Relaxed structures from a DFT study of Y on Ga's site in Ga2O3 (C2/m); octahedral Ga site, neutral

They can include metastable forms, forms that only their symmetry keeps from distorting, and reference structures, such as a clean host or a free molecule. Many lattices were held, and may come from another functional.

A supercell with the defect (35 Ga, 54 O and 1 Y atoms), relaxed in r2SCAN:
90
Lattice="0 9.1397 0 7.5287 4.5699 -5.651 -10.8849 0 -5.6579" pbc="T T T"
O -3.675 6.113 -9.92
O -3.655 9.139 -9.913
O -3.675 12.164 -9.921
Ga -2.725 4.569 -9.66
Ga -2.648 7.619 -9.639
Ga -2.648 10.659 -9.639
O -5.923 4.57 -9.092
O -5.938 7.614 -9.099
O 0.252 9.14 -9.101
O -5.936 10.666 -9.098
O 0.136 6.317 -8.977
O 0.139 11.963 -8.977
O -2.154 4.569 -7.898
O -2.219 7.63 -7.857
O -2.218 10.648 -7.857
Ga -5.443 4.57 -7.319
Ga 0.715 6.145 -7.254
Ga -5.441 7.592 -7.335
Ga 0.709 9.139 -7.328
Ga -5.441 10.688 -7.334
Ga 0.716 12.134 -7.254
O 1.69 4.57 -7.146
O -4.431 3.059 -7.036
O -4.431 6.081 -7.037
O 1.731 7.644 -6.981
O -4.493 9.14 -6.99
O 1.731 10.635 -6.98
Ga -8.708 1.536 -6.723
Ga -2.519 3.05 -6.722
Ga -8.709 4.568 -6.7
Ga 3.609 4.569 -6.696
Ga -2.52 6.088 -6.722
Ga -8.707 7.6 -6.723
Ga 3.626 7.632 -6.676
Ga -2.554 9.139 -6.695
Ga 3.626 10.645 -6.676
O -6.804 1.65 -6.069
O -6.803 7.489 -6.068
O -0.635 3.051 -5.992
O -6.781 4.569 -6.013
O 5.497 4.569 -5.99
O -0.635 6.085 -5.992
O 5.494 7.622 -5.985
O -0.63 9.139 -6.023
O 5.495 10.656 -5.985
O -8.983 9.139 -5.373
O -8.864 3.063 -5.311
O -2.7 4.569 -5.315
O -8.864 6.076 -5.311
O 3.421 6.078 -5.292
O -2.658 7.594 -5.321
O 3.449 9.139 -5.279
O -2.659 10.682 -5.321
O 3.421 12.2 -5.292
Ga -6.938 3.091 -4.625
Ga -0.829 4.569 -4.599
Ga -6.937 6.048 -4.625
Ga 5.309 6.094 -4.598
Ga -0.794 7.62 -4.615
Ga 5.332 9.14 -4.585
Ga -0.794 10.659 -4.615
Ga 5.309 12.186 -4.599
Y -6.907 9.14 -4.483
O -5.003 3.024 -4.259
O 1.089 4.568 -4.325
O -5.003 6.11 -4.26
O 1.102 7.619 -4.267
O 1.102 10.658 -4.267
O -4.785 9.137 -4.21
Ga 2.084 3.052 -3.987
Ga -4.029 4.567 -3.986
Ga 2.084 6.084 -3.987
Ga 2.108 9.138 -3.98
Ga -3.901 1.565 -3.945
Ga -3.901 7.57 -3.946
O -1.193 3.042 -3.451
O -1.193 6.097 -3.451
O -1.19 9.14 -3.456
O -3.508 1.543 -2.159
O 2.527 3.063 -2.215
O -3.537 4.568 -2.208
O 2.527 6.073 -2.216
O -3.508 7.594 -2.159
O 2.573 9.138 -2.203
Ga -0.729 3.048 -1.671
Ga -0.728 6.091 -1.672
Ga -0.715 9.139 -1.672
O 0.27 1.531 -1.405
O 0.266 4.57 -1.391
O 0.27 7.608 -1.406

A supercell with the defect (63 Ga, 96 O and 1 Y atoms), relaxed in r2SCAN:
160
Lattice="0 -12.1863 0 10.8849 0 5.6579 -2.7817 -6.0931 11.3065" pbc="T T T"
O -0.317 -10.638 1.385
O -0.292 -7.613 1.387
O -0.292 -4.573 1.387
O -0.317 -1.548 1.386
Ga 0.626 -12.186 1.653
Ga 0.711 -9.134 1.672
Ga 0.709 -6.093 1.669
Ga 0.711 -3.052 1.671
O 3.59 -7.575 2.21
O 3.59 -4.611 2.21
O 3.496 -10.425 2.335
O 3.497 -1.762 2.336
O 1.191 -12.186 3.418
O 1.177 -6.093 3.447
O 1.145 -9.133 3.456
O 1.145 -3.053 3.456
Ga 4.053 -7.605 3.985
Ga 4.052 -4.581 3.985
Ga 4.055 -10.602 4.066
Ga 4.056 -1.583 4.066
O 5.025 -12.185 4.169
O 5.073 -9.102 4.332
O 5.058 -6.093 4.288
O 5.073 -3.083 4.332
Ga 0.82 -13.707 4.597
Ga 6.957 -12.186 4.611
Ga 0.82 -10.665 4.597
Ga 6.973 -9.118 4.633
Ga 0.817 -7.613 4.607
Ga 6.965 -6.093 4.617
Ga 0.817 -4.572 4.607
Ga 6.973 -3.068 4.633
O 2.7 -13.71 5.33
O 8.849 -12.186 5.311
O 2.7 -10.662 5.33
O 8.849 -9.129 5.316
O 2.712 -7.619 5.292
O 8.848 -6.093 5.31
O 2.712 -4.566 5.292
O 8.85 -3.058 5.316
O 0.647 -12.186 6.004
O 6.775 -10.673 6.016
O 0.649 -9.14 6.013
O 6.795 -7.609 6.024
O 0.656 -6.093 6.008
O 6.795 -4.577 6.024
O 0.649 -3.046 6.013
O 6.775 -1.513 6.016
Ga 2.525 -12.187 6.724
Ga 8.665 -10.658 6.707
Ga 2.53 -9.14 6.712
Ga 8.687 -7.613 6.715
Ga 2.546 -6.093 6.691
Ga 8.687 -4.574 6.715
Ga 2.53 -3.047 6.711
Ga 8.665 -1.528 6.707
O -1.69 -13.706 7.019
O 4.451 -12.187 7.002
O -1.69 -10.667 7.019
O 4.445 -9.143 7.045
O -1.675 -7.612 7.03
O 4.451 -6.094 7.034
O -1.675 -4.575 7.03
O 4.446 -3.043 7.046
Ga -0.694 -15.226 7.311
Ga 5.445 -13.708 7.332
Ga -0.693 -12.187 7.316
Ga 5.444 -10.665 7.331
Ga -0.694 -9.147 7.311
Ga 5.447 -7.618 7.318
Ga -0.67 -6.093 7.325
Ga 5.447 -4.569 7.318
O 2.175 -13.71 7.877
O 8.325 -12.186 7.865
O 2.175 -10.663 7.878
O 8.307 -9.137 7.869
O 2.185 -7.614 7.855
O 8.325 -6.093 7.87
O 2.185 -4.573 7.855
O 8.307 -3.05 7.869
O -0.248 -15.216 9.087
O 5.931 -13.702 9.099
O -0.228 -12.187 9.094
O 5.93 -10.67 9.099
O -0.247 -9.157 9.087
O 5.914 -7.611 9.094
O -0.203 -6.093 9.102
O 5.914 -4.576 9.094
Ga 2.664 -13.709 9.648
Ga 8.788 -12.186 9.643
Ga 2.664 -10.663 9.648
Ga 8.81 -9.144 9.636
Ga 2.658 -7.637 9.629
Ga 8.799 -6.093 9.642
Ga 2.659 -4.55 9.629
Ga 8.81 -3.042 9.636
O 3.67 -15.225 9.928
O 9.797 -13.7 9.927
O 3.662 -12.186 9.919
O 9.797 -10.672 9.927
O 3.67 -9.148 9.928
O 9.791 -7.615 9.938
O 9.791 -4.571 9.938
O 3.624 -6.093 9.956
Ga -0.601 -16.74 10.243
Ga -0.6 -7.633 10.242
Ga 5.583 -15.23 10.251
Ga -0.595 -13.704 10.256
Ga 5.568 -12.186 10.268
Ga -0.594 -10.669 10.255
Ga 5.583 -9.143 10.251
Ga 5.558 -6.093 10.258
O 1.302 -16.631 10.9
O 7.476 -15.222 10.944
O 7.476 -9.151 10.944
O 1.302 -7.742 10.9
O 7.464 -6.093 10.946
O 1.322 -13.688 10.951
O 7.457 -12.186 10.951
O 1.322 -10.685 10.95
O 5.442 -7.642 11.638
O -0.881 -6.093 11.595
O 5.442 -4.545 11.637
O -0.755 -15.209 11.655
O 5.402 -13.708 11.66
O -0.748 -12.186 11.653
O 5.403 -10.665 11.66
O -0.754 -9.164 11.655
Ga 1.162 -15.165 12.346
Ga 7.288 -13.709 12.349
Ga 1.163 -12.187 12.34
Ga 7.288 -10.665 12.35
Ga 1.162 -9.208 12.346
Ga 7.314 -7.616 12.339
Ga 7.314 -4.571 12.338
Y 1.187 -6.093 12.496
O 3.094 -15.245 12.706
O 3.082 -12.186 12.678
O 3.094 -9.128 12.706
O 3.314 -6.094 12.741
Ga 4.194 -16.71 13.012
Ga 4.076 -13.705 12.982
Ga 4.076 -10.668 12.982
Ga 4.194 -7.663 13.012
O 6.917 -15.237 13.504
O 6.923 -12.187 13.509
O 6.917 -9.137 13.504
O 6.916 -6.094 13.503
O 4.576 -16.732 14.801
O 4.553 -13.702 14.759
O 4.553 -10.67 14.759
O 4.576 -7.64 14.802
Ga 7.381 -15.227 15.286
Ga 7.384 -12.186 15.289
Ga 7.381 -9.146 15.286
Ga 7.389 -6.093 15.287
O 8.376 -16.747 15.557
O 8.379 -13.707 15.576
O 8.38 -10.666 15.577
O 8.376 -7.625 15.557

A supercell with the defect (35 Ga, 54 O and 1 Y atoms), relaxed in HSE06:
90
Lattice="0 9.1259 0 7.529 4.563 -5.6313 -10.8985 0 -5.6559" pbc="T T T"
O -3.685 6.104 -9.909
O -3.667 9.125 -9.901
O -3.685 12.148 -9.909
Ga -2.743 4.563 -9.647
Ga -2.669 7.608 -9.627
Ga -2.669 10.643 -9.627
O -5.915 4.563 -9.073
O -5.928 7.603 -9.083
O 0.267 9.126 -9.075
O -5.927 10.65 -9.082
O 0.156 6.296 -8.959
O 0.159 11.956 -8.959
O -2.183 4.563 -7.888
O -2.244 7.618 -7.848
O -2.244 10.634 -7.849
Ga -5.445 4.563 -7.303
Ga -5.443 7.581 -7.323
Ga 0.714 9.127 -7.305
Ga -5.443 10.672 -7.323
Ga 0.717 6.134 -7.237
Ga 0.718 12.119 -7.237
O 1.683 4.564 -7.108
O -4.442 3.055 -7.023
O -4.442 6.072 -7.023
O 1.724 7.631 -6.961
O -4.505 9.127 -6.975
O 1.725 10.622 -6.96
Ga -8.724 1.537 -6.724
Ga -2.528 3.046 -6.713
Ga -8.722 4.563 -6.696
Ga 3.606 4.563 -6.681
Ga -2.528 6.08 -6.713
Ga -8.724 7.589 -6.724
Ga 3.621 7.62 -6.664
Ga -2.559 9.126 -6.687
Ga 3.622 10.631 -6.664
O -6.816 1.649 -6.075
O -6.815 7.477 -6.074
O -0.642 3.046 -5.991
O -6.791 4.563 -6.012
O 5.494 4.563 -5.981
O -0.641 6.079 -5.99
O 5.49 7.612 -5.979
O -0.636 9.126 -6.021
O 5.49 10.64 -5.979
O -8.995 9.126 -5.365
O -8.874 3.059 -5.299
O -2.703 4.563 -5.299
O -8.874 6.067 -5.299
O 3.423 6.07 -5.267
O -2.663 7.585 -5.303
O 3.447 9.126 -5.258
O -2.663 10.665 -5.302
O 3.423 12.182 -5.267
Ga -6.946 3.087 -4.616
Ga -0.831 4.563 -4.59
Ga -6.945 6.039 -4.616
Ga 5.31 6.085 -4.581
Ga -0.798 7.608 -4.603
Ga 5.332 9.126 -4.571
Ga -0.798 10.644 -4.604
Ga 5.31 12.168 -4.581
Y -6.92 9.126 -4.506
O -5.005 3.022 -4.262
O 1.088 4.562 -4.314
O -5.005 6.101 -4.263
O 1.101 7.607 -4.262
O 1.101 10.643 -4.262
O -4.804 9.124 -4.205
Ga 2.075 3.049 -3.982
Ga -4.041 4.562 -3.987
Ga 2.075 6.076 -3.982
Ga 2.097 9.125 -3.977
Ga -3.921 1.56 -3.947
Ga -3.921 7.564 -3.947
O -1.176 3.04 -3.442
O -1.176 6.087 -3.442
O -1.172 9.126 -3.446
O -3.533 1.54 -2.165
O 2.508 3.061 -2.213
O -3.561 4.562 -2.213
O 2.508 6.064 -2.213
O -3.533 7.584 -2.165
O 2.552 9.125 -2.204
Ga -0.722 3.045 -1.666
Ga -0.722 6.081 -1.667
Ga -0.71 9.126 -1.666
O 0.266 1.529 -1.398
O 0.264 4.563 -1.381
O 0.266 7.598 -1.398

A supercell with the defect (35 Ga, 54 O and 1 Y atoms), relaxed in PBEsol:
90
Lattice="0 9.148 0 7.5225 4.574 -5.6366 -10.8866 0 -5.6577" pbc="T T T"
O -3.681 6.119 -9.908
O -3.66 9.147 -9.903
O -3.68 12.176 -9.909
Ga -2.734 4.574 -9.65
Ga -2.658 7.627 -9.628
Ga -2.658 10.668 -9.629
O -5.935 4.575 -9.083
O -5.95 7.622 -9.089
O 0.24 9.149 -9.087
O -5.949 10.677 -9.089
O 0.121 6.319 -8.965
O 0.125 11.98 -8.965
O -2.152 4.573 -7.891
O -2.216 10.658 -7.85
O -2.216 7.636 -7.85
Ga -5.442 4.575 -7.314
Ga -5.443 7.601 -7.328
Ga 0.708 9.149 -7.318
Ga -5.443 10.697 -7.328
Ga 0.711 6.152 -7.245
Ga 0.713 12.146 -7.244
O 1.684 4.575 -7.145
O -4.436 3.062 -7.03
O -4.437 6.089 -7.03
O 1.725 7.651 -6.972
O -4.496 9.149 -6.988
O 1.726 10.647 -6.971
Ga -8.709 1.538 -6.724
Ga -2.523 3.053 -6.72
Ga -8.709 4.573 -6.702
Ga 3.603 4.573 -6.688
Ga -2.523 6.094 -6.719
Ga -8.708 7.609 -6.723
Ga 3.622 7.638 -6.67
Ga -2.557 9.148 -6.693
Ga 3.622 10.656 -6.67
O -6.805 1.644 -6.062
O -6.804 7.504 -6.061
O -0.638 3.055 -5.984
O -6.781 4.574 -6.01
O 5.493 4.574 -5.977
O -0.638 6.091 -5.983
O 5.49 7.629 -5.973
O -0.633 9.147 -6.016
O 5.491 10.666 -5.973
O -8.982 9.149 -5.372
O -8.864 3.065 -5.312
O -2.704 4.574 -5.313
O -8.864 6.084 -5.312
O 3.416 6.085 -5.284
O -2.662 7.603 -5.318
O 3.443 9.148 -5.271
O -2.663 10.692 -5.317
O 3.416 12.212 -5.284
Ga -6.938 3.093 -4.619
Ga -0.833 4.574 -4.59
Ga -6.938 6.056 -4.62
Ga 5.304 6.1 -4.585
Ga -0.798 7.628 -4.606
Ga 5.327 9.149 -4.571
Ga -0.798 10.669 -4.606
Ga 5.304 12.197 -4.585
Y -6.914 9.149 -4.477
O -5.004 3.028 -4.256
O 1.088 4.573 -4.322
O -5.003 6.116 -4.256
O 1.1 7.626 -4.26
O 1.1 10.668 -4.259
O -4.796 9.145 -4.215
Ga 2.077 3.056 -3.981
Ga -4.033 4.572 -3.984
Ga 2.078 6.091 -3.981
Ga 2.102 9.147 -3.973
Ga -3.909 1.563 -3.945
Ga -3.909 7.581 -3.945
O -1.198 9.149 -3.451
O -1.202 3.046 -3.447
O -1.203 6.104 -3.447
O -3.501 1.542 -2.163
O 2.534 3.066 -2.212
O -3.529 4.572 -2.21
O 2.534 6.08 -2.212
O -3.501 7.602 -2.163
O 2.579 9.147 -2.2
Ga -0.725 3.052 -1.671
Ga -0.725 6.097 -1.672
Ga -0.712 9.149 -1.671
O 0.27 1.533 -1.405
O 0.267 4.575 -1.392
O 0.27 7.617 -1.405
